InGa3Te2S2 (P3m1)

The starting structure is that of GaTe (P6_3/mmc), with 1/4 of the Ga replaced by In and 1/2 of the Te replaced by S in one ordered arrangement.

How was it computed?
r2SCAN+D3(BJ): meta-GGA DFT (our DFT code), gave the structure
HSE06+D3(BJ): hybrid DFT (VASP), relaxed for itself
rVV10: plane-wave DFT (our DFT code), relaxed for itself

Computing times, on virtual CPUs of a shared AMD EPYC server
Method | k-points | One run
r2SCAN+D3(BJ) (our DFT code) | 8×8×2 | 57 s on 1 CPU
r2SCAN+D3(BJ) (GPAW) | 8×8×2 | not given
rVV10 (our DFT code) | 8×8×2 | 36 s on 1 CPU
r2SCAN (our DFT code) | 8×8×2 | 34 s on 1 CPU
PBE0-1/3 (VASP) | 4×4×1 | not given
HSE06+D3(BJ) (VASP) | 4×4×1 | not given
One run is the wall time to compute the 8-atom cell from scratch, at fixed geometry with those k-points, plus any analysis of its bands, orbitals and charges, which differs between methods. Semilocal runs correct the energies, forces and stresses of HSE06+D3(BJ) (VASP) for a coarse k-mesh, and a single run's time leaves them out.

Spin-orbit coupling is left out of the properties listed below, though the crystal holds Te. The formation energy's elemental references include the S8 molecule. HSE06+D3(BJ) (VASP): In tests on layered crystals, this functional made a layer's own lattice about 1% too small, and put the layers about 3% too close. The HSE06+D3(BJ) k-mesh is coarse, which can put its gap about 0.05 eV off.

Where are the atoms?
The crystal is trigonal (P3m1). Its primitive cell in fractional coordinates:
a, b, c = 3.892, 3.892, 16.408 Å; α, β, γ = 90°, 90°, 120°
S 0.3333 0.6667 0.9009
S 0.6667 0.3333 0.0892
Ga 0.3333 0.6667 0.1455
Ga 0.6667 0.3333 0.697
Ga 0.6667 0.3333 0.8452
In 0.3333 0.6667 0.3043
Te 0.6667 0.3333 0.4021
Te 0.3333 0.6667 0.6159

What is known of its stability?
At 0 K, r2SCAN+D3(BJ) finds no imaginary vibration at the zone centre.

What does the calculation predict?
Property | Method and value
Band gap (eV) | r2SCAN+D3(BJ) gives 0.31, HSE06+D3(BJ) gives 0.69, rVV10 gives 0.00
Formation energy (eV/atom) | r2SCAN+D3(BJ) gives −0.511, HSE06+D3(BJ) gives −0.487, rVV10 gives −0.423
Volume per atom (Å³) | r2SCAN+D3(BJ) gives 26.90, HSE06+D3(BJ) gives 25.51, rVV10 gives 28.07
Bulk modulus (GPa) | rVV10 gives 29

In r2SCAN+D3(BJ) the gap is direct; the valence edge is mainly Te p. PBE0-1/3 typically makes a semiconductor's gap 1.1 eV too wide. The hybrid PBE0-1/3 in the program VASP disagrees on the band gap, giving 1.84 eV.